Ba2WO5 (C2/c)

Ba2WO5 was derived from Sr2WO5 (C2/c) by replacing Sr by Ba.

PBEsol: plane-wave DFT, gave the structure
HSE06: hybrid DFT, relaxed for itself
MACE-MPA-0: machine-learned potential, relaxed for itself

Computing times, on virtual CPUs of a shared Intel Xeon server
Method | k-points | One run
PBEsol | 6×6×4 | 3.2 min on 1 CPU
r2SCAN | 6×6×4 | 2.3 min on 1 CPU
HSE06 | 3×3×2 | 2.3 min on 1 CPU
MACE-MPA-0 | n/a | under 1 s on 1 CPU
One run is the wall time to compute the 16-atom cell from scratch, at fixed geometry with those k-points, plus any analysis of its bands, orbitals and charges, which differs between methods. Semilocal runs correct the energies, forces and stresses of HSE06 for a coarse k-mesh, and a single run's time leaves them out.

Spin-orbit coupling is left out of the properties listed below, though the crystal holds W. The HSE06 k-mesh is coarse, which can put its gap about 0.05 eV off.

The crystal is monoclinic (C2/c). Its primitive cell in POSCAR format:
Ba2WO5
1.0
-2.9712 -5.8431 0.024
2.9712 -5.8431 0.024
0 2.6603 7.3934
O Ba W
10 4 2
Direct
0.9423 0.0577 0.75
0.0577 0.9423 0.25
0.8919 0.3501 0.0842
0.1081 0.6499 0.9158
0.6499 0.1081 0.4158
0.3501 0.8919 0.5842
0.9132 0.3413 0.5411
0.0868 0.6587 0.4589
0.6587 0.0868 0.9589
0.3413 0.9132 0.0411
0.6963 0.6424 0.8346
0.3037 0.3576 0.1654
0.3576 0.3037 0.6654
0.6424 0.6963 0.3346
0 0 0.5
0 0 0

At 0 K, PBEsol finds it unstable, with imaginary vibration at the zone centre (down to 210i cm⁻¹).

Property | Method and value
Band gap (eV) | PBEsol gives 2.56, HSE06 gives 3.92
Formation energy (eV/atom) | PBEsol gives −2.706, HSE06 gives −2.653
Volume per atom (Å³) | PBEsol gives 16.07, HSE06 gives 16.38, MACE-MPA-0 gives 17.21
Bulk modulus (GPa) | PBEsol gives 89, HSE06 gives 83, MACE-MPA-0 gives 77

In PBEsol the gap is indirect; the valence edge is mainly O p; the conduction edge is mainly W d and O p.

A sample of this composition has been made, with a cell that fits Pnma (Jantz et al., 2017).